ScAlO3 (Cc)

ScAlO3 was built from InAlO3 (Cc; itself made from Al2O3 by substitution) by replacing In by Sc.

Method
PBE: plane-wave DFT (Quantum ESPRESSO), gave the structure
MACE-MPA-0: machine-learned potential, relaxed for itself
BLYP: plane-wave DFT (VASP), relaxed for itself

Computing times, on virtual CPUs of a shared server
Method | k-points | One run
PBE (Quantum ESPRESSO) | 5×5×5 | 4.2 min on 2 CPUs
BLYP (VASP) | 5×5×5 | not given
r2SCAN+rVV10 (VASP) | 5×5×5 | not given
MACE-MPA-0 | n/a | under 1 s on 1 CPU
One run is the wall time to compute the 10-atom cell from scratch, at fixed geometry with those k-points, plus any analysis of its bands, orbitals and charges, which differs between methods.

Properties
Band gap (eV): PBE gives 4.19, BLYP gives 4.14
Formation energy (eV/atom): PBE gives −3.172, MACE-MPA-0 gives −3.345, BLYP gives −3.454
Volume per atom (Å³): PBE gives 14.75, MACE-MPA-0 gives 14.90, BLYP gives 15.12
Bulk modulus (GPa): MACE-MPA-0 gives 92
Harmonic-mean electron mass (m_e): PBE gives 0.623, BLYP gives 0.674
Harmonic-mean hole mass (m_e): PBE gives 3.04

In PBE the gap is direct; the valence edge is mainly O p.

Stability
At 0 K, MACE-MPA-0 finds no imaginary vibration in a supercell of 80 atoms.

Structure
The crystal is monoclinic (Cc). Its primitive cell in extended XYZ format, in Å:
10
Lattice="-2.9973 1.7548 -4.5534 2.9973 1.7548 -4.5534 0 -5.4143 0.0228" pbc="T T T"
O -2.526 -3.443 -4.425
O -0.642 -4.031 -2.247
O -0.825 -2.407 -6.685
O 0.642 -1.324 -2.259
O 0.825 0.301 -6.696
O 2.526 -0.736 -4.436
Al -0.713 -2.329 -1.622
Al 0.713 0.378 -1.633
Sc -0.679 -0.524 -7.697
Sc 0.679 2.183 -7.709

Sc has 5 O at 1.99 to 2.14 Å; Al has 4 O at 1.76 to 1.81 Å.